Crystal record: PbCd2Te3 (Imm2)

The starting structure is that of CdTe (F-43m), with 1/3 of the Cd replaced by Pb in one ordered arrangement.

Structure relaxed by PBEsol in the program GPAW. Also run on that structure: the hybrid HSE06 (VASP). Relaxed separately: the machine-learned potential SevenNet-l3i5.

Computing times, on virtual CPUs of a shared server
Method | k-points | One run
PBEsol (GPAW) | 5×5×5 | 3.4 min on 2 CPUs
HSE06 (VASP) | 3×3×3 | not given
SevenNet-l3i5 | n/a | under 1 s on 1 CPU
One run is the wall time to compute the 6-atom cell from scratch, at fixed geometry with those k-points, plus any analysis of its bands, orbitals and charges, which differs between methods.

The HSE06 k-mesh misses a band edge, which was reached by a step of 0.19 eV along the PBEsol bands. Spin-orbit coupling is left out of the properties listed below, though the crystal holds Pb and Te. In PBEsol, the conduction edge lies off the points of symmetry and was only roughly located, which at times puts the electron mass 10% or more off.

data_PbCd2Te3
_symmetry_space_group_name_H-M 'Imm2'
_symmetry_Int_Tables_number 44
_cell_length_a 4.631
_cell_length_b 14.519
_cell_length_c 6.724
_cell_angle_alpha 90
_cell_angle_beta 90
_cell_angle_gamma 90
loop_
_atom_site_label
_atom_site_fract_x
_atom_site_fract_y
_atom_site_fract_z
Cd1 0 0.3286 0.0028
Te1 0 0.1803 0.2677
Te2 0 0.5 0.2042
Pb1 0 0 0.0048

Cd has 4 Te at 2.79 to 2.83 Å.

Method | Band gap (eV) | Formation energy (eV/atom) | Volume per atom (Å³) | Harmonic-mean electron mass (m_e)
PBEsol | 1.11 | −0.260 | 37.67 | 0.251
HSE06 | 1.82 | n/a | n/a | n/a
SevenNet-l3i5 | n/a | −0.385 | 40.15 | n/a

In PBEsol the gap is indirect; the valence edge is mainly Te p; the conduction edge is mainly Cd s and Te s.

At 0 K, SevenNet-l3i5 finds almost no stiffness against one strain.